Relaxed structures: MnIr3

Biaxial strain was applied to MnIr3 in the (110) plane. Positive strain is tensile. The atoms and the rest of the lattice relaxed, so that the only stress is the imposed one.

MnIr3 (P4/mmm), +0.75% biaxial strain in the (110) plane, spin-polarized, not the ground state, relaxed in PBEsol:
{"group": "Cmmm", "cell": {"a": 5.314, "b": 5.372, "c": 3.805}, "sites": [["Ir", "2b", 0, 0.5, 0], ["Ir", "4f", 0.25, 0.25, 0.5], ["Mn", "2a", 0, 0, 0]]}

MnIr3 (P4/mmm), +0.75% biaxial strain in the (110) plane, spin-polarized, not the ground state, relaxed in r2SCAN:
{"group": "Cmmm", "cell": {"a": 5.364, "b": 5.427, "c": 3.868}, "sites": [["Ir", "2b", 0, 0.5, 0], ["Ir", "4f", 0.25, 0.25, 0.5], ["Mn", "2a", 0, 0, 0]]}

MnIr3 (P4/mmm), +1.5% biaxial strain in the (110) plane, spin-polarized, not the ground state, relaxed in PBEsol:
{"group": "Cmmm", "cell": {"a": 5.296, "b": 5.412, "c": 3.833}, "sites": [["Ir", "2b", 0, 0.5, 0], ["Ir", "4f", 0.25, 0.25, 0.5], ["Mn", "2a", 0, 0, 0]]}

MnIr3 (P4/mmm), +1.5% biaxial strain in the (110) plane, spin-polarized, not the ground state, relaxed in r2SCAN:
{"group": "Cmmm", "cell": {"a": 5.344, "b": 5.467, "c": 3.897}, "sites": [["Ir", "2b", 0, 0.5, 0], ["Ir", "4f", 0.25, 0.25, 0.5], ["Mn", "2a", 0, 0, 0]]}

MnIr3 (P4/mmm), +2.25% biaxial strain in the (110) plane, spin-polarized, not the ground state, relaxed in PBEsol:
{"group": "Cmmm", "cell": {"a": 5.279, "b": 5.452, "c": 3.861}, "sites": [["Ir", "2b", 0, 0.5, 0], ["Ir", "4f", 0.25, 0.25, 0.5], ["Mn", "2a", 0, 0, 0]]}

MnIr3 (P4/mmm), +2.25% biaxial strain in the (110) plane, spin-polarized, not the ground state, relaxed in r2SCAN:
{"group": "Cmmm", "cell": {"a": 5.324, "b": 5.508, "c": 3.926}, "sites": [["Ir", "2b", 0, 0.5, 0], ["Ir", "4f", 0.25, 0.25, 0.5], ["Mn", "2a", 0, 0, 0]]}

MnIr3 (P4/mmm), +2.25% biaxial strain in the (110) plane, other dimensions held, spin-polarized, not the ground state, relaxed in PBEsol:
{"group": "Cmmm", "cell": {"a": 5.332, "b": 5.452, "c": 3.861}, "sites": [["Ir", "2b", 0, 0.5, 0], ["Ir", "4f", 0.25, 0.25, 0.5], ["Mn", "2a", 0, 0, 0]]}

MnIr3 (P4/mmm), +2.25% biaxial strain in the (110) plane, other dimensions held, spin-polarized, not the ground state, relaxed in r2SCAN:
{"group": "Cmmm", "cell": {"a": 5.386, "b": 5.508, "c": 3.926}, "sites": [["Ir", "2b", 0, 0.5, 0], ["Ir", "4f", 0.25, 0.25, 0.5], ["Mn", "2a", 0, 0, 0]]}
